Relaxed structures: La2CoCuC

One point defect at a time was put into La2CoCuC: Co-on-C antisite; Co vacancy; Co interstitial. The perfect cell has 30 atoms. Its lattice was held, and the atoms relaxed.

La2CoCuC (P4/mmm), relaxed in PBEsol:
{"group": "P4/mmm", "cell": {"a": 5.229, "c": 3.586}, "sites": [["C", "1b", 0, 0, 0.5], ["Co", "1a", 0, 0, 0], ["Cu", "1c", 0.5, 0.5, 0], ["La", "2e", 0, 0.5, 0.5]]}

A neutral Co-on-C antisite in La2CoCuC (P4/mmm), 30-atom cell, relaxed in PBEsol:
30
Lattice="-5.2287 5.2287 0 -5.2287 -5.2287 0 5.2287 0 10.7574" pbc="T T T"
Co -5.171 -0.007 0.016
La -4.957 -2.432 1.564
La -5.171 2.733 1.642
La -7.699 -0.008 1.713
C -5.114 0.146 1.814
La -2.456 0.176 1.848
Co 0.319 0.68 2.316
Cu -2.242 -2.572 3.593
Co -5.194 0.21 3.594
Cu -3.153 2.472 3.738
Co -0.3 -0.721 3.899
La -0.163 2.427 4.966
La -2.773 5.079 5.242
C -5.373 -0.181 5.334
La -2.779 -0.2 5.463
C -0.163 -0.18 5.557
La -0.151 -2.85 5.668
Cu -3.129 -2.859 6.998
Co -5.389 -0.35 7.128
Co 0.004 0.316 7.222
Cu -2.223 2.635 7.183
La 0.033 -2.529 8.829
C -5.233 0.066 8.85
La -2.597 0.026 8.891
La 2.626 0.018 8.946
C 0.011 0.09 8.998
La 0.076 2.681 9.11
Co 0.081 -4.865 10.602
Cu -2.574 2.56 10.563
Cu -2.374 -2.619 10.684

A neutral Co-on-C antisite in La2CoCuC (P4/mmm), 30-atom cell, relaxed in r2SCAN:
30
Lattice="-5.3089 5.3089 0 -5.3089 -5.3089 0 5.3089 0 10.7999" pbc="T T T"
Co -5.292 -0.002 0.017
La -5.094 -2.521 1.559
La -7.841 0.036 1.744
La -5.246 2.751 1.715
C -5.221 0.1 1.817
La -2.534 0.154 1.822
Co 0.24 0.69 2.308
Cu -2.306 -2.516 3.629
Co -5.26 0.113 3.598
Cu -3.031 2.542 3.723
Co -0.33 -0.68 3.908
La -0.123 2.457 5.062
La -2.789 5.168 5.263
C -5.431 -0.194 5.351
La -2.794 -0.197 5.505
C -0.14 -0.214 5.581
La -5.408 2.404 5.605
Cu -3.031 -2.906 7.05
Co -5.485 -0.308 7.151
Cu -2.348 2.724 7.203
Co 0.032 0.232 7.262
La 0.001 -2.571 8.874
C -5.319 0.059 8.878
La 2.663 0.018 9
La -2.647 0.065 8.95
C 0.008 0.078 9.042
La 0.068 2.713 9.068
Co 0.084 -4.997 10.631
Cu -2.579 2.641 10.627
Cu -2.507 -2.586 10.711

A neutral Co vacancy in La2CoCuC (P4/mmm), 30-atom cell, relaxed in PBEsol:
{"group": "I4/mmm", "cell": {"a": 7.395, "c": 21.515}, "sites": [["C", "4e", 0, 0, 0.0909], ["C", "4e", 0, 0, 0.2541], ["C", "4e", 0, 0, 0.4181], ["Co", "2b", 0, 0, 0.5], ["Co", "4e", 0, 0, 0.1717], ["Co", "4e", 0, 0, 0.3357], ["Cu", "4c", 0, 0.5, 0], ["Cu", "8g", 0, 0.5, 0.1678], ["La", "8f", 0.25, 0.25, 0.25], ["La", "16m", 0.2488, 0.2488, 0.083]]}

A neutral Co vacancy in La2CoCuC (P4/mmm), 30-atom cell, relaxed in r2SCAN:
{"group": "I4/mmm", "cell": {"a": 7.508, "c": 21.6}, "sites": [["C", "4e", 0, 0, 0.0927], ["C", "4e", 0, 0, 0.255], ["C", "4e", 0, 0, 0.4184], ["Co", "2b", 0, 0, 0.5], ["Co", "4e", 0, 0, 0.1728], ["Co", "4e", 0, 0, 0.3362], ["Cu", "4c", 0, 0.5, 0], ["Cu", "8g", 0, 0.5, 0.1684], ["La", "8f", 0.25, 0.25, 0.25], ["La", "16m", 0.2485, 0.2485, 0.0829]]}

A neutral Co interstitial in La2CoCuC (P4/mmm), 30-atom cell, relaxed in PBEsol:
31
Lattice="-5.2287 5.2287 0 -5.2287 -5.2287 0 5.2287 0 10.7574" pbc="T T T"
Co -5.019 -5.019 0.035
Co -5.172 0.057 0.001
Cu -2.938 -2.938 0.341
La -5.572 -2.509 1.692
La -7.738 -0.343 1.692
La -2.6 -0.058 1.734
La -5.286 2.629 1.734
C -5.15 0.078 1.818
C 0.107 0.107 1.874
Co -3.802 -3.802 2.704
Cu -2.252 -2.252 3.609
Co -0.196 -0.196 3.643
Co -5.084 0.145 3.614
Cu -2.864 2.365 3.752
La -5.191 -2.622 5.164
La -7.851 0.037 5.164
C -5.231 -0.002 5.41
C -0.015 -0.015 5.426
La -0.024 -2.626 5.533
La -2.626 -0.024 5.533
Cu -2.522 2.707 6.931
Co -5.289 -0.06 7.206
Co 0.168 0.168 7.176
Cu -2.816 -2.816 7.329
La 0.006 -2.565 8.936
La 2.66 -0.097 8.947
La -2.565 0.006 8.936
La -0.097 2.66 8.947
C -5.158 0.071 9.005
C 0.077 0.077 8.973
Cu 2.46 2.46 10.433
